Relaxed structures: CaPdPO6

Biaxial strain was applied to CaPdPO6 in the (0001) plane. Positive strain is tensile. Indices refer to the conventional cell of the ordered crystal (P312). The atoms and the rest of the lattice relaxed, so that the only stress is the imposed one.

CaPdPO6 (P312), relaxed in LDA (GPAW):
{"group": "P312", "cell": {"a": 4.837, "c": 4.888}, "sites": [["Ca", "1a", 0, 0, 0], ["O", "6l", 0.3884, 0.0385, 0.7004], ["P", "1f", "2/3", "1/3", 0.5], ["Pd", "1d", "1/3", "2/3", 0.5]]}

CaPdPO6 (P312), -1.2% biaxial strain in the (0001) plane, relaxed in r2SCAN (our DFT code):
{"group": "P312", "cell": {"a": 4.819, "c": 5.041}, "sites": [["Ca", "1a", 0, 0, 0], ["O", "6l", 0.3894, 0.041, 0.6967], ["P", "1f", "2/3", "1/3", 0.5], ["Pd", "1d", "1/3", "2/3", 0.5]]}

CaPdPO6 (P312), -1.2% biaxial strain in the (0001) plane, relaxed in PBEsol (our DFT code):
{"group": "P312", "cell": {"a": 4.815, "c": 5.02}, "sites": [["Ca", "1a", 0, 0, 0], ["O", "6l", 0.3885, 0.0399, 0.698], ["P", "1f", "2/3", "1/3", 0.5], ["Pd", "1d", "1/3", "2/3", 0.5]]}

CaPdPO6 (P312), -1.2% biaxial strain in the (0001) plane, relaxed in TM (VASP):
{"group": "P312", "cell": {"a": 4.833, "c": 5.048}, "sites": [["Ca", "1a", 0, 0, 0], ["O", "6l", 0.3888, 0.0415, 0.6981], ["P", "1f", "2/3", "1/3", 0.5], ["Pd", "1d", "1/3", "2/3", 0.5]]}

CaPdPO6 (P312), -1.2% biaxial strain in the (0001) plane, relaxed in r2SCAN+rVV10 (VASP):
{"group": "P312", "cell": {"a": 4.817, "c": 5.01}, "sites": [["Ca", "1a", 0, 0, 0], ["O", "6l", 0.39, 0.0415, 0.6979], ["P", "1f", "2/3", "1/3", 0.5], ["Pd", "1d", "1/3", "2/3", 0.5]]}

CaPdPO6 (P312), -2.4% biaxial strain in the (0001) plane, relaxed in r2SCAN (our DFT code):
{"group": "P312", "cell": {"a": 4.761, "c": 5.101}, "sites": [["Ca", "1a", 0, 0, 0], ["O", "6l", 0.387, 0.0405, 0.6956], ["P", "1f", "2/3", "1/3", 0.5], ["Pd", "1d", "1/3", "2/3", 0.5]]}

CaPdPO6 (P312), -2.4% biaxial strain in the (0001) plane, relaxed in PBEsol (our DFT code):
{"group": "P312", "cell": {"a": 4.756, "c": 5.082}, "sites": [["Ca", "1a", 0, 0, 0], ["O", "6l", 0.3861, 0.0395, 0.6969], ["P", "1f", "2/3", "1/3", 0.5], ["Pd", "1d", "1/3", "2/3", 0.5]]}

CaPdPO6 (P312), -2.4% biaxial strain in the (0001) plane, relaxed in TM (VASP):
{"group": "P312", "cell": {"a": 4.774, "c": 5.115}, "sites": [["Ca", "1a", 0, 0, 0], ["O", "6l", 0.3863, 0.0411, 0.6968], ["P", "1f", "2/3", "1/3", 0.5], ["Pd", "1d", "1/3", "2/3", 0.5]]}

CaPdPO6 (P312), -2.4% biaxial strain in the (0001) plane, relaxed in r2SCAN+rVV10 (VASP):
{"group": "P312", "cell": {"a": 4.759, "c": 5.073}, "sites": [["Ca", "1a", 0, 0, 0], ["O", "6l", 0.3876, 0.0411, 0.6966], ["P", "1f", "2/3", "1/3", 0.5], ["Pd", "1d", "1/3", "2/3", 0.5]]}

CaPdPO6 (P312), -3.6% biaxial strain in the (0001) plane, relaxed in r2SCAN (our DFT code):
{"group": "P312", "cell": {"a": 4.702, "c": 5.161}, "sites": [["Ca", "1a", 0, 0, 0], ["O", "6l", 0.3844, 0.0401, 0.6944], ["P", "1f", "2/3", "1/3", 0.5], ["Pd", "1d", "1/3", "2/3", 0.5]]}

CaPdPO6 (P312), -3.6% biaxial strain in the (0001) plane, relaxed in PBEsol (our DFT code):
{"group": "P312", "cell": {"a": 4.698, "c": 5.143}, "sites": [["Ca", "1a", 0, 0, 0], ["O", "6l", 0.3834, 0.0392, 0.6957], ["P", "1f", "2/3", "1/3", 0.5], ["Pd", "1d", "1/3", "2/3", 0.5]]}

CaPdPO6 (P312), -3.6% biaxial strain in the (0001) plane, relaxed in LDA (GPAW):
{"group": "P312", "cell": {"a": 4.663, "c": 5.085}, "sites": [["Ca", "1a", 0, 0, 0], ["O", "6l", 0.3811, 0.0373, 0.6964], ["P", "1f", "2/3", "1/3", 0.5], ["Pd", "1d", "1/3", "2/3", 0.5]]}

CaPdPO6 (P312), -3.6% biaxial strain in the (0001) plane, relaxed in TM (VASP):
{"group": "P312", "cell": {"a": 4.715, "c": 5.18}, "sites": [["Ca", "1a", 0, 0, 0], ["O", "6l", 0.3835, 0.0407, 0.6955], ["P", "1f", "2/3", "1/3", 0.5], ["Pd", "1d", "1/3", "2/3", 0.5]]}

CaPdPO6 (P312), -3.6% biaxial strain in the (0001) plane, relaxed in r2SCAN+rVV10 (VASP):
{"group": "P312", "cell": {"a": 4.7, "c": 5.137}, "sites": [["Ca", "1a", 0, 0, 0], ["O", "6l", 0.3849, 0.0407, 0.6954], ["P", "1f", "2/3", "1/3", 0.5], ["Pd", "1d", "1/3", "2/3", 0.5]]}

CaPdPO6 (P312), -3.6% biaxial strain in the (0001) plane, other dimensions held, relaxed in r2SCAN (our DFT code):
{"group": "P312", "cell": {"a": 4.702, "c": 4.981}, "sites": [["Ca", "1a", 0, 0, 0], ["O", "6l", 0.3856, 0.0402, 0.6999], ["P", "1f", "2/3", "1/3", 0.5], ["Pd", "1d", "1/3", "2/3", 0.5]]}

CaPdPO6 (P312), -3.6% biaxial strain in the (0001) plane, other dimensions held, relaxed in PBEsol (our DFT code):
{"group": "P312", "cell": {"a": 4.698, "c": 4.959}, "sites": [["Ca", "1a", 0, 0, 0], ["O", "6l", 0.3847, 0.0392, 0.7014], ["P", "1f", "2/3", "1/3", 0.5], ["Pd", "1d", "1/3", "2/3", 0.5]]}

CaPdPO6 (P312), -3.6% biaxial strain in the (0001) plane, other dimensions held, relaxed in TM (VASP):
{"group": "P312", "cell": {"a": 4.715, "c": 4.98}, "sites": [["Ca", "1a", 0, 0, 0], ["O", "6l", 0.3853, 0.0407, 0.7016], ["P", "1f", "2/3", "1/3", 0.5], ["Pd", "1d", "1/3", "2/3", 0.5]]}

CaPdPO6 (P312), -3.6% biaxial strain in the (0001) plane, other dimensions held, relaxed in r2SCAN+rVV10 (VASP):
{"group": "P312", "cell": {"a": 4.7, "c": 4.947}, "sites": [["Ca", "1a", 0, 0, 0], ["O", "6l", 0.3864, 0.0408, 0.7012], ["P", "1f", "2/3", "1/3", 0.5], ["Pd", "1d", "1/3", "2/3", 0.5]]}
